Relaxed structures: MoAl5

In MoAl5, one Al atom in 40 (next to 9 Al and 3 Mo) was replaced by Si or Hg. All runs used one cell of 48 atoms, in which the atoms and the lattice relaxed.

MoAl5 (R-3c), relaxed in r2SCAN (our DFT code):
{"group": "R-3c", "cell": {"a": 4.905, "c": 26.194}, "sites": [["Al", "12c", 0, 0, 0.169], ["Al", "18e", 0, 0.3441, 0.25], ["Mo", "6b", 0, 0, 0]]}

MoAl5 (R-3c), relaxed in GAM (VASP):
{"group": "R-3c", "cell": {"a": 4.853, "c": 26.242}, "sites": [["Al", "12c", 0, 0, 0.1683], ["Al", "18e", 0, 0.339, 0.75], ["Mo", "6b", 0, 0, 0]]}

MoAl5 (R-3c), relaxed in HSE06 (our DFT code):
{"group": "R-3c", "cell": {"a": 4.921, "c": 26.081}, "sites": [["Al", "12c", 0, 0, 0.1695], ["Al", "18e", 0, 0.3477, 0.75], ["Mo", "6b", 0, 0, 0]]}

Si substituting for Al (next to 9 Al and 3 Mo) in MoAl5 (R-3c), 1 in 40, relaxed in r2SCAN (our DFT code):
{"group": "R3", "cell": {"a": 9.787, "c": 26.207}, "sites": [["Al", "3a", 0, 0, 0.1692], ["Al", "3a", 0, 0, 0.669], ["Al", "3a", 0, 0, 0.8308], ["Al", "9b", 0.0001, 0.6714, 0.7498], ["Al", "9b", 0.0006, 0.5006, 0.8314], ["Al", "9b", 0.0008, 0.5005, 0.1686], ["Al", "9b", 0.0018, 0.5006, 0.6687], ["Al", "9b", 0.0038, 0.1643, 0.4166], ["Al", "9b", 0.0048, 0.3381, 0.9165], ["Al", "9b", 0.0049, 0.8383, 0.9165], ["Al", "9b", 0.161, 0.493, 0.4164], ["Al", "9b", 0.1651, 0.6686, 0.9173], ["Al", "9b", 0.1664, 0.005, 0.0834], ["Al", "9b", 0.1668, 0.833, 0.6644], ["Al", "9b", 0.1682, 0.1615, 0.5835], ["Mo", "3a", 0, 0, 0.5004], ["Mo", "3a", 0, 0, 0.9999], ["Mo", "9b", 0.0006, 0.5001, 0.4998], ["Mo", "9b", 0.007, 0.5032, 0.9997], ["Si", "3a", 0, 0, 0.3331]]}

Si substituting for Al (next to 9 Al and 3 Mo) in MoAl5 (R-3c), 1 in 40, relaxed in PBEsol (our DFT code):
{"group": "R3", "cell": {"a": 9.803, "c": 26.155}, "sites": [["Al", "3a", 0, 0, 0.1694], ["Al", "3a", 0, 0, 0.3308], ["Al", "3a", 0, 0, 0.8307], ["Al", "9b", 0, 0.6723, 0.2502], ["Al", "9b", 0.0001, 0.3276, 0.7502], ["Al", "9b", 0.0005, 0.5004, 0.6691], ["Al", "9b", 0.0011, 0.1745, 0.2503], ["Al", "9b", 0.002, 0.831, 0.7494], ["Al", "9b", 0.0059, 0.1664, 0.9166], ["Al", "9b", 0.0074, 0.8393, 0.4164], ["Al", "9b", 0.1643, 0.0045, 0.5834], ["Al", "9b", 0.1666, 0.8327, 0.5021], ["Al", "9b", 0.1666, 0.1609, 0.0836], ["Al", "9b", 0.167, 0.8329, 0.1646], ["Al", "9b", 0.1673, 0.335, 0.6644], ["Mo", "3a", 0, 0, 0.0001], ["Mo", "3a", 0, 0, 0.4996], ["Mo", "9b", 0.1667, 0.3339, 0.8335], ["Mo", "9b", 0.1698, 0.3402, 0.3336], ["Si", "3a", 0, 0, 0.6672]]}

Si substituting for Al (next to 9 Al and 3 Mo) in MoAl5 (R-3c), 1 in 40, relaxed in GAM (VASP):
{"group": "R3", "cell": {"a": 9.675, "c": 26.24}, "sites": [["Al", "3a", 0, 0, 0.1685], ["Al", "3a", 0, 0, 0.3316], ["Al", "3a", 0, 0, 0.8317], ["Al", "9b", 0.0007, 0.5004, 0.6683], ["Al", "9b", 0.0012, 0.5005, 0.3319], ["Al", "9b", 0.0017, 0.1716, 0.2503], ["Al", "9b", 0.0019, 0.1663, 0.9168], ["Al", "9b", 0.0022, 0.8351, 0.7492], ["Al", "9b", 0.0023, 0.3355, 0.4168], ["Al", "9b", 0.0026, 0.6671, 0.9168], ["Al", "9b", 0.0043, 0.8358, 0.4164], ["Al", "9b", 0.1631, 0.0013, 0.5837], ["Al", "9b", 0.1666, 0.8329, 0.5014], ["Al", "9b", 0.167, 0.164, 0.0834], ["Al", "9b", 0.1671, 0.8329, 0.1654], ["Mo", "3a", 0, 0, 0.0001], ["Mo", "3a", 0, 0, 0.4994], ["Mo", "9b", 0.1667, 0.3337, 0.8335], ["Mo", "9b", 0.1703, 0.341, 0.3336], ["Si", "3a", 0, 0, 0.6666]]}

Si substituting for Al (next to 9 Al and 3 Mo) in MoAl5 (R-3c), 1 in 40, relaxed in HSE06 (our DFT code):
{"group": "R3", "cell": {"a": 9.819, "c": 26.101}, "sites": [["Al", "3a", 0, 0, 0.1698], ["Al", "3a", 0, 0, 0.3303], ["Al", "3a", 0, 0, 0.8303], ["Al", "9b", 0.0001, 0.3267, 0.7502], ["Al", "9b", 0.0008, 0.5005, 0.6695], ["Al", "9b", 0.0013, 0.1757, 0.2504], ["Al", "9b", 0.0021, 0.8308, 0.7493], ["Al", "9b", 0.0063, 0.6667, 0.9169], ["Al", "9b", 0.0067, 0.1663, 0.9166], ["Al", "9b", 0.0084, 0.8401, 0.4164], ["Al", "9b", 0.164, 0.0054, 0.5833], ["Al", "9b", 0.1666, 0.8326, 0.5025], ["Al", "9b", 0.1668, 0.1601, 0.0836], ["Al", "9b", 0.167, 0.8328, 0.1643], ["Al", "9b", 0.1672, 0.3351, 0.6641], ["Mo", "3a", 0, 0, 0.0001], ["Mo", "3a", 0, 0, 0.4994], ["Mo", "9b", 0.1669, 0.3342, 0.8336], ["Mo", "9b", 0.17, 0.3405, 0.3337], ["Si", "3a", 0, 0, 0.6668]]}

Hg substituting for Al (next to 9 Al and 3 Mo) in MoAl5 (R-3c), 1 in 40, relaxed in r2SCAN (our DFT code):
{"group": "R3", "cell": {"a": 9.864, "c": 26.157}, "sites": [["Al", "3a", 0, 0, 0.1701], ["Al", "3a", 0, 0, 0.6689], ["Al", "3a", 0, 0, 0.8309], ["Al", "9b", 0.0002, 0.3272, 0.2502], ["Al", "9b", 0.0009, 0.8231, 0.2497], ["Al", "9b", 0.0019, 0.1708, 0.7501], ["Al", "9b", 0.002, 0.501, 0.3309], ["Al", "9b", 0.0035, 0.5016, 0.6694], ["Al", "9b", 0.0054, 0.839, 0.9169], ["Al", "9b", 0.0063, 0.6674, 0.4167], ["Al", "9b", 0.0069, 0.1696, 0.4167], ["Al", "9b", 0.1645, 0.1608, 0.5831], ["Al", "9b", 0.1666, 0.3335, 0.164], ["Al", "9b", 0.1669, 0.3343, 0.5028], ["Al", "9b", 0.1675, 0.0071, 0.0834], ["Hg", "3a", 0, 0, 0.3293], ["Mo", "3a", 0, 0, 0.0003], ["Mo", "3a", 0, 0, 0.4992], ["Mo", "9b", 0.0002, 0.5002, 0.4999], ["Mo", "9b", 0.1719, 0.8279, 0.3334]]}

Hg substituting for Al (next to 9 Al and 3 Mo) in MoAl5 (R-3c), 1 in 40, relaxed in PBEsol (our DFT code):
{"group": "R3", "cell": {"a": 9.88, "c": 26.093}, "sites": [["Al", "3a", 0, 0, 0.1702], ["Al", "3a", 0, 0, 0.6691], ["Al", "3a", 0, 0, 0.8307], ["Al", "9b", 0.0002, 0.3264, 0.2502], ["Al", "9b", 0.0008, 0.8224, 0.2497], ["Al", "9b", 0.0016, 0.1717, 0.7502], ["Al", "9b", 0.0021, 0.501, 0.3307], ["Al", "9b", 0.003, 0.5013, 0.6696], ["Al", "9b", 0.0065, 0.84, 0.917], ["Al", "9b", 0.0072, 0.6673, 0.4166], ["Al", "9b", 0.008, 0.1693, 0.4166], ["Al", "9b", 0.1647, 0.1599, 0.583], ["Al", "9b", 0.1665, 0.3335, 0.1638], ["Al", "9b", 0.1669, 0.3343, 0.503], ["Al", "9b", 0.1675, 0.008, 0.0834], ["Hg", "3a", 0, 0, 0.3289], ["Mo", "3a", 0, 0, 0.0003], ["Mo", "3a", 0, 0, 0.4993], ["Mo", "9b", 0.0001, 0.5002, 0.4999], ["Mo", "9b", 0.1718, 0.8281, 0.3334]]}

Hg substituting for Al (next to 9 Al and 3 Mo) in MoAl5 (R-3c), 1 in 40, relaxed in GAM (VASP):
{"group": "R3", "cell": {"a": 9.759, "c": 26.256}, "sites": [["Al", "3a", 0, 0, 0.1692], ["Al", "3a", 0, 0, 0.6682], ["Al", "3a", 0, 0, 0.8315], ["Al", "9b", 0.0001, 0.3292, 0.2501], ["Al", "9b", 0.001, 0.5004, 0.3316], ["Al", "9b", 0.001, 0.8259, 0.2491], ["Al", "9b", 0.0024, 0.1685, 0.75], ["Al", "9b", 0.0025, 0.8364, 0.9167], ["Al", "9b", 0.0035, 0.6676, 0.4167], ["Al", "9b", 0.0038, 0.5019, 0.6686], ["Al", "9b", 0.0044, 0.1712, 0.4174], ["Al", "9b", 0.1639, 0.1636, 0.5831], ["Al", "9b", 0.1667, 0.8331, 0.1648], ["Al", "9b", 0.1671, 0.0043, 0.0835], ["Al", "9b", 0.1673, 0.3346, 0.5021], ["Hg", "3a", 0, 0, 0.3311], ["Mo", "3a", 0, 0, 0.0001], ["Mo", "3a", 0, 0, 0.4994], ["Mo", "9b", 0.0004, 0.5003, 0.4998], ["Mo", "9b", 0.1716, 0.828, 0.3333]]}

Hg substituting for Al (next to 9 Al and 3 Mo) in MoAl5 (R-3c), 1 in 40, relaxed in HSE06 (our DFT code):
{"group": "R3", "cell": {"a": 9.9, "c": 26.038}, "sites": [["Al", "3a", 0, 0, 0.1707], ["Al", "3a", 0, 0, 0.6695], ["Al", "3a", 0, 0, 0.8303], ["Al", "9b", 0.0002, 0.3254, 0.2502], ["Al", "9b", 0.0007, 0.8205, 0.2497], ["Al", "9b", 0.0016, 0.1724, 0.7502], ["Al", "9b", 0.0025, 0.5012, 0.3304], ["Al", "9b", 0.0033, 0.5016, 0.67], ["Al", "9b", 0.0073, 0.841, 0.917], ["Al", "9b", 0.0083, 0.6673, 0.4167], ["Al", "9b", 0.0088, 0.1693, 0.4165], ["Al", "9b", 0.1646, 0.1589, 0.583], ["Al", "9b", 0.1665, 0.3334, 0.1634], ["Al", "9b", 0.1669, 0.3343, 0.5034], ["Al", "9b", 0.1676, 0.0091, 0.0834], ["Hg", "3a", 0, 0, 0.3282], ["Mo", "3a", 0, 0, 0.0003], ["Mo", "3a", 0, 0, 0.4992], ["Mo", "9b", 0.0001, 0.5001, 0.4999], ["Mo", "9b", 0.1721, 0.8278, 0.3335]]}
